Computed properties of Sn3Ge2 (Imm2)

The starting structure is that of Sn (Fd-3m), with 2/5 of the Sn replaced by Ge in one ordered arrangement.

We optimised the atoms and lattice with plane-wave r2SCAN, keeping the symmetry. For comparison we relaxed it with PBEsol and the machine-learned potential PET-OMat-S.

Computing times, on virtual CPUs of a shared AMD EPYC server
Method | k-points | One run
r2SCAN | 7×7×7 | 1.9 min on 2 CPUs
PBEsol | 7×7×7 | 2 min on 1 CPU
r2SCAN+SOC | 7×7×7 | 2.2 min on 6 CPUs
HSE06 | 7×7×7 | 80 s on 16 CPUs
PET-OMat-S | n/a | under 1 s on 1 CPU
One run is the wall time to compute the 10-atom cell from scratch, at fixed geometry with those k-points, plus any analysis of its bands, orbitals and charges, which differs between methods.

The hardness isn't simulated, but is estimated as 0.151 times the shear modulus, by Teter's empirical rule. In tests on known covalent crystals, that was typically within 20% of the measured hardness, and at times 50% off. It leaves out the hardening of real samples by alloying, dopants and other defects.

The crystal is orthorhombic (Imm2). Its primitive cell in POSCAR format:
Sn3Ge2
1.0
0 -4.3967 0
-4.3974 0 0
2.1987 -2.1983 -15.5797
Ge Sn
4 6
Direct
0.2999 0.7001 0.4002
0.7026 0.2974 0.5947
0.495 0.505 0.0101
0.4525 0.0475 0.0951
0.9039 0.0961 0.1922
0.8483 0.6517 0.3033
0.2513 0.2487 0.4974
0.6541 0.8459 0.6917
0.0988 0.9012 0.8025
0.0436 0.4564 0.9129

Property | r2SCAN | PBEsol | PET-OMat-S
Formation energy (eV/atom) | 0.057 | 0.049 | 0.050
Volume per atom (Å³) | 30.12 | 29.88 | 31.39
Bulk modulus (GPa) | n/a | 49 | 41
Vickers hardness estimate (GPa) | n/a | 3.9 | 3.7

It has no band gap in r2SCAN, and the states at the Fermi level are mainly Sn p and Ge p. It has none in HSE06 either.

At 0 K, r2SCAN finds no imaginary vibration at the zone centre. In r2SCAN it is unstable against its elements.